Relaxed structures: Al5P4Sb

Films of Al5P4Sb with (100) faces were cut to different thicknesses. Each has the bulk's composition, and bare surfaces. Indices refer to the conventional cell of the ordered crystal (I-4). The in-plane lattice was held at the bulk's, and all atoms relaxed.

The (100) surface of Al5P4Sb (I-4), 4.4 Å film, relaxed in HSE06:
10
Lattice="8.8509 0 0 0 5.6207 0 0 0 16.7802" pbc="T T F"
P 8.002 2.774 6.817
P 1.833 5.364 7.282
Al 6.198 4.127 7.72
Al 1.309 1.872 7.851
Sb 4.425 2.405 8.39
Al 0 4.451 8.39
Al 7.542 1.872 8.93
Al 2.653 4.127 9.061
P 7.018 5.364 9.498
P 0.849 2.774 9.963

The (100) surface of Al5P4Sb (I-4), 4.4 Å film, relaxed in PBEsol:
10
Lattice="8.8453 0 0 0 5.6032 0 0 0 16.7802" pbc="T T F"
P 7.994 2.772 6.809
P 1.849 5.351 7.271
Al 6.176 4.104 7.725
Al 1.304 1.891 7.833
Sb 4.423 2.328 8.39
Al 0 4.456 8.39
Al 7.541 1.891 8.947
Al 2.669 4.104 9.056
P 6.997 5.351 9.509
P 0.852 2.772 9.972

The (100) surface of Al5P4Sb (I-4), 4.4 Å film, relaxed in r2SCAN:
10
Lattice="8.8649 0 0 0 5.6132 0 0 0 16.7802" pbc="T T F"
P 8.018 2.77 6.81
P 1.834 5.363 7.288
Al 6.215 4.111 7.722
Al 1.305 1.88 7.848
Sb 4.432 2.39 8.39
Al 0 4.445 8.39
Al 7.56 1.88 8.933
Al 2.65 4.111 9.058
P 7.031 5.363 9.492
P 0.847 2.77 9.97

The (100) surface of Al5P4Sb (I-4), 8.8 Å film, relaxed in HSE06:
20
Lattice="8.8509 0 0 0 5.6207 0 0 0 21.2026" pbc="T T F"
P 8.793 2.376 6.924
P 1.16 0.543 7.547
Sb 4.602 2.643 7.757
Al 6.993 1.541 8.049
Al 2.836 4.575 8.263
Al 0.256 4.111 8.585
Al 2.468 1.63 9.207
P 7.239 5.344 9.481
Al 5.331 4.026 9.967
P 3.515 5.53 10.549
P 0.911 2.72 10.653
Al 7.946 1.216 11.236
P 6.037 2.533 11.722
Al 1.958 4.441 11.996
Al 4.169 1.301 12.618
Al 1.589 1.765 12.94
Al 6.283 4.352 13.154
Sb 8.675 5.453 13.446
P 3.265 3.353 13.656
P 4.484 5.186 14.278

The (100) surface of Al5P4Sb (I-4), 8.8 Å film, relaxed in PBEsol:
20
Lattice="8.8453 0 0 0 5.6032 0 0 0 21.2026" pbc="T T F"
P 8.798 2.367 6.931
P 1.158 0.525 7.554
Sb 4.598 2.627 7.719
Al 7.008 1.573 8.118
Al 2.845 4.561 8.29
Al 0.25 4.085 8.606
Al 2.472 1.646 9.196
P 7.236 5.313 9.504
Al 5.315 3.998 9.948
P 3.513 5.523 10.548
P 0.91 2.721 10.655
Al 7.953 1.196 11.254
P 6.032 2.511 11.698
Al 1.951 4.448 12.006
Al 4.173 1.284 12.596
Al 1.578 1.76 12.913
Al 6.26 4.374 13.085
Sb 8.67 5.429 13.484
P 3.264 3.327 13.649
P 4.47 5.168 14.271

The (100) surface of Al5P4Sb (I-4), 8.8 Å film, relaxed in r2SCAN:
20
Lattice="8.8649 0 0 0 5.6132 0 0 0 21.2026" pbc="T T F"
P 8.81 2.369 6.91
P 1.186 0.518 7.53
Sb 4.617 2.65 7.745
Al 7.008 1.536 8.026
Al 2.85 4.564 8.291
Al 0.261 4.105 8.563
Al 2.472 1.633 9.191
P 7.261 5.344 9.475
Al 5.35 4.034 9.964
P 3.52 5.523 10.547
P 0.913 2.716 10.655
Al 7.948 1.228 11.238
P 6.037 2.537 11.728
Al 1.961 4.439 12.011
Al 4.172 1.298 12.64
Al 1.582 1.758 12.912
Al 6.29 4.342 13.177
Sb 8.681 5.456 13.457
P 3.246 3.325 13.673
P 4.487 5.176 14.293

The (100) surface of Al5P4Sb (I-4), 13.3 Å film, relaxed in HSE06:
30
Lattice="8.8509 0 0 0 5.6207 0 0 0 25.625" pbc="T T F"
P 8.456 3.112 6.629
Al 1.962 3.433 7.237
P 1.57 0.069 7.515
Al 6.951 1.732 7.672
Sb 4.434 2.705 8.096
Al 8.764 4.43 8.569
P 7.004 0.102 9.349
Al 2.593 1.132 9.307
P 0.962 2.822 10.127
Al 5.22 4.317 10.136
Al 7.942 1.581 10.966
P 3.524 5.6 11.134
P 6.107 2.843 11.836
Al 1.913 4.063 11.922
Al 4.425 1.417 12.813
Sb 0 5.605 12.813
Al 6.938 4.063 13.703
P 2.744 2.843 13.789
P 5.327 5.6 14.491
Al 0.909 1.581 14.659
P 7.889 2.822 15.498
Al 3.631 4.317 15.489
P 1.847 0.102 16.276
Al 6.258 1.132 16.318
Al 0.087 4.43 17.056
Sb 4.417 2.705 17.529
Al 1.9 1.732 17.953
P 7.281 0.069 18.11
Al 6.889 3.433 18.388
P 0.395 3.112 18.996

The (100) surface of Al5P4Sb (I-4), 13.3 Å film, relaxed in PBEsol:
30
Lattice="8.8453 0 0 0 5.6032 0 0 0 25.625" pbc="T T F"
P 8.442 3.117 6.63
Al 1.936 3.386 7.315
P 1.55 0.082 7.495
Al 6.957 1.73 7.692
Sb 4.439 2.688 8.103
Al 8.731 4.439 8.576
Al 2.59 1.112 9.302
P 6.97 0.104 9.373
P 0.97 2.824 10.104
Al 5.197 4.291 10.146
Al 7.941 1.587 10.959
P 3.512 5.585 11.144
P 6.104 2.833 11.837
Al 1.911 4.043 11.921
Al 4.423 1.415 12.813
Sb 0 5.592 12.813
Al 6.935 4.043 13.704
P 2.741 2.833 13.788
P 5.334 5.585 14.481
Al 0.904 1.587 14.666
P 7.875 2.824 15.521
Al 3.648 4.291 15.479
P 1.875 0.104 16.252
Al 6.255 1.112 16.323
Al 0.114 4.439 17.049
Sb 4.406 2.688 17.522
Al 1.888 1.73 17.933
P 7.296 0.082 18.13
Al 6.909 3.386 18.31
P 0.403 3.117 18.995

The (100) surface of Al5P4Sb (I-4), 13.3 Å film, relaxed in r2SCAN:
30
Lattice="8.8649 0 0 0 5.6132 0 0 0 25.625" pbc="T T F"
P 8.446 3.105 6.622
Al 1.943 3.421 7.215
P 1.578 0.063 7.518
Al 6.937 1.72 7.657
Sb 4.436 2.72 8.067
Al 8.78 4.415 8.564
P 7.021 0.1 9.344
Al 2.6 1.144 9.301
P 0.96 2.816 10.133
Al 5.233 4.314 10.13
Al 7.95 1.578 10.966
P 3.533 5.597 11.125
P 6.114 2.839 11.835
Al 1.92 4.061 11.921
Al 4.432 1.413 12.813
Sb 0 5.596 12.813
Al 6.945 4.061 13.704
P 2.751 2.839 13.79
P 5.332 5.597 14.5
Al 0.915 1.578 14.659
P 7.905 2.816 15.492
Al 3.632 4.314 15.495
P 1.844 0.1 16.281
Al 6.265 1.144 16.324
Al 0.085 4.415 17.061
Sb 4.429 2.72 17.558
Al 1.927 1.72 17.968
P 7.287 0.063 18.107
Al 6.922 3.421 18.41
P 0.419 3.105 19.003

The (100) surface of Al5P4Sb (I-4), 17.7 Å film, relaxed in HSE06:
40
Lattice="8.8509 0 0 0 5.6207 0 0 0 30.0474" pbc="T T F"
P 8.428 3.113 6.615
Al 1.924 3.397 7.281
P 1.578 0.056 7.519
Al 6.927 1.745 7.677
Sb 4.419 2.699 8.112
Al 8.728 4.453 8.54
Al 2.598 1.11 9.319
P 6.984 0.116 9.36
P 0.948 2.824 10.078
Al 5.215 4.309 10.147
Al 7.948 1.589 10.97
P 3.524 5.586 11.156
P 6.128 2.859 11.859
Al 1.877 4.047 11.882
Al 4.465 1.41 12.815
Sb 0.002 5.62 12.826
P 2.722 2.796 13.702
Al 6.925 4.11 13.73
P 5.314 0.019 14.568
Al 0.957 1.54 14.708
Al 3.468 4.35 15.339
P 7.963 2.829 15.479
Al 6.351 1.3 16.317
P 1.703 5.607 16.345
Sb 4.424 2.809 17.221
Al 8.812 4.22 17.232
P 7.149 0.049 18.188
Al 2.549 1.236 18.165
P 0.901 2.775 18.892
Al 5.328 4.399 19.078
Al 8.061 1.499 19.9
P 3.477 0.013 19.969
P 6.292 2.927 20.687
Al 1.828 3.921 20.729
Al 4.548 1.642 21.508
Sb 0.006 5.509 21.935
Al 6.35 4.556 22.37
P 2.847 2.866 22.528
Al 2.502 0.587 22.767
P 4.848 0.302 23.432

The (100) surface of Al5P4Sb (I-4), 17.7 Å film, relaxed in PBEsol:
40
Lattice="8.8453 0 0 0 5.6032 0 0 0 30.0474" pbc="T T F"
P 8.405 3.12 6.618
Al 1.879 3.325 7.382
P 1.573 0.058 7.51
Al 6.923 1.752 7.705
Sb 4.417 2.684 8.124
Al 8.687 4.476 8.54
Al 2.603 1.081 9.326
P 6.945 0.123 9.389
P 0.96 2.826 10.046
Al 5.191 4.281 10.161
Al 7.954 1.598 10.961
P 3.515 5.566 11.182
P 6.13 2.853 11.862
Al 1.872 4.023 11.881
Sb 0.004 0.004 12.825
Al 4.473 1.408 12.822
P 2.726 2.784 13.702
Al 6.914 4.103 13.73
P 5.309 0.024 14.578
Al 0.963 1.54 14.712
Al 3.46 4.342 15.335
P 7.959 2.826 15.47
Al 6.353 1.301 16.317
P 1.697 5.586 16.345
Sb 4.419 2.805 17.222
Al 8.795 4.209 17.225
P 7.138 0.051 18.185
Al 2.551 1.221 18.167
P 0.908 2.765 18.866
Al 5.314 4.399 19.086
Al 8.077 1.479 19.887
P 3.462 0.025 20.002
P 6.323 2.925 20.658
Al 1.82 3.883 20.722
Al 4.58 1.674 21.507
Sb 0.006 5.486 21.923
Al 6.345 4.553 22.342
P 2.85 2.86 22.538
Al 2.544 0.524 22.666
P 4.863 0.318 23.429

The (100) surface of Al5P4Sb (I-4), 17.7 Å film, relaxed in r2SCAN:
40
Lattice="8.8649 0 0 0 5.6132 0 0 0 30.0474" pbc="T T F"
P 8.412 3.106 6.608
Al 1.893 3.369 7.279
P 1.586 0.044 7.519
Al 6.907 1.735 7.663
Sb 4.417 2.715 8.083
Al 8.735 4.446 8.529
Al 2.605 1.118 9.308
P 6.994 0.115 9.354
P 0.945 2.82 10.075
Al 5.224 4.305 10.141
Al 7.955 1.587 10.964
P 3.531 5.583 11.146
P 6.134 2.856 11.856
Al 1.882 4.046 11.876
Sb 0.001 0 12.822
Al 4.469 1.408 12.813
P 2.725 2.795 13.7
Al 6.935 4.106 13.728
P 5.322 0.02 14.568
Al 0.958 1.539 14.707
Al 3.474 4.345 15.34
P 7.976 2.826 15.479
Al 6.362 1.299 16.319
P 1.707 5.602 16.348
Sb 4.432 2.806 17.225
Al 8.828 4.215 17.234
P 7.163 0.049 18.191
Al 2.55 1.24 18.172
P 0.902 2.776 18.901
Al 5.342 4.394 19.084
Al 8.073 1.498 19.907
P 3.487 0.014 19.973
P 6.303 2.922 20.693
Al 1.828 3.924 20.739
Al 4.562 1.639 21.518
Sb 0.015 5.522 21.964
Al 6.391 4.542 22.385
P 2.846 2.851 22.529
Al 2.54 0.562 22.769
P 4.886 0.299 23.439
